PtNi2Ga (I-4m2)

The starting structure is a calculated one from the Alexandria database (agm003624965).

Our DFT code relaxed the cell in r2SCAN, with our DFT code's soft PAW datasets, plane waves to 500 eV, Gaussian smearing of 0.1 eV. That geometry also served for the hybrid HSE06 (our DFT code). A copy was also relaxed with PBEsol (our DFT code) and the machine-learned potential PET-OMat-S.

Computing times, on virtual CPUs of a shared AMD EPYC server
Method | k-points | One run
r2SCAN (our DFT code) | 14×14×14 | 96 s on 1 CPU
r2SCAN (VASP) | 14×14×14 | not given
PBEsol (our DFT code) | 14×14×14 | 60 s on 1 CPU
TASK (VASP) | 14×14×14 | not given
r2SCAN (our DFT code, second run) | 14×14×14 | 68 s on 1 CPU
HSE06 (our DFT code) | 13×13×13 | 57 s on 12 CPUs
HISS (our DFT code) | 13×13×13 | 75 s on 12 CPUs
PET-OMat-S | n/a | under 1 s on 1 CPU
PBEsol+DMFT (w2dynamics) | 10×10×10 | not given
One run is the wall time to compute the 4-atom cell from scratch, at fixed geometry with those k-points, plus any analysis of its bands, orbitals and charges, which differs between methods. DMFT's k-points and times are for primitive cells, which can have fewer atoms, and one run covers its bands and all the iterations of its loop.

The properties listed below are for a state with no moment on Ni. The Fermi velocity is from interpolated bands, which at times puts it 10 to 20% too low. HSE06 tends to make a metal's bands too wide and its moments too large, so a GGA is often nearer to measurement. The density of states is a broadened average over interpolated bands, and can be 20% or more from the value at the Fermi level itself.

Property | r2SCAN | HSE06 | PBEsol | PET-OMat-S
Formation energy (eV/atom) | −0.351 | n/a | −0.376 | −0.360
Volume per atom (Å³) | 12.46 | n/a | 12.33 | 12.82
Bulk modulus (GPa) | n/a | n/a | 220 | 188
Density of states at E_F (states/eV per atom) | 1.27 | 0.67 | 1.27 | n/a
Shear modulus (GPa) | n/a | n/a | 68 | 58
Debye temperature from elasticity (K) | n/a | n/a | 333 | 310
Highest phonon at Γ (cm⁻¹) | n/a | n/a | 245 | 238
Mean Fermi velocity (10⁵ m/s) | 2.2 | 4.2 | 2.1 | n/a

It has no band gap in r2SCAN, and the states at the Fermi level are mainly Ni d. It has none in HSE06 or HISS either. Dynamical mean-field theory (PBEsol+DMFT in w2dynamics; U = 8.5 eV and J = 0.93 eV on Ni d) describes the paramagnet at 600 K. Such results depend on U and J. The paramagnet is a Fermi liquid. It has a mass enhancement of 1.8 and no large unscreened d moment.

At 0 K, PBEsol finds no imaginary vibration at the zone centre.

data_PtNi2Ga
_symmetry_space_group_name_H-M 'I-4m2'
_symmetry_Int_Tables_number 119
_cell_length_a 3.752
_cell_length_b 3.752
_cell_length_c 7.079
_cell_angle_alpha 90
_cell_angle_beta 90
_cell_angle_gamma 90
loop_
_atom_site_label
_atom_site_fract_x
_atom_site_fract_y
_atom_site_fract_z
Ni1 0 0 0
Ni2 0.5 0 0.25
Ga1 0 0.5 0.25
Pt1 0 0 0.5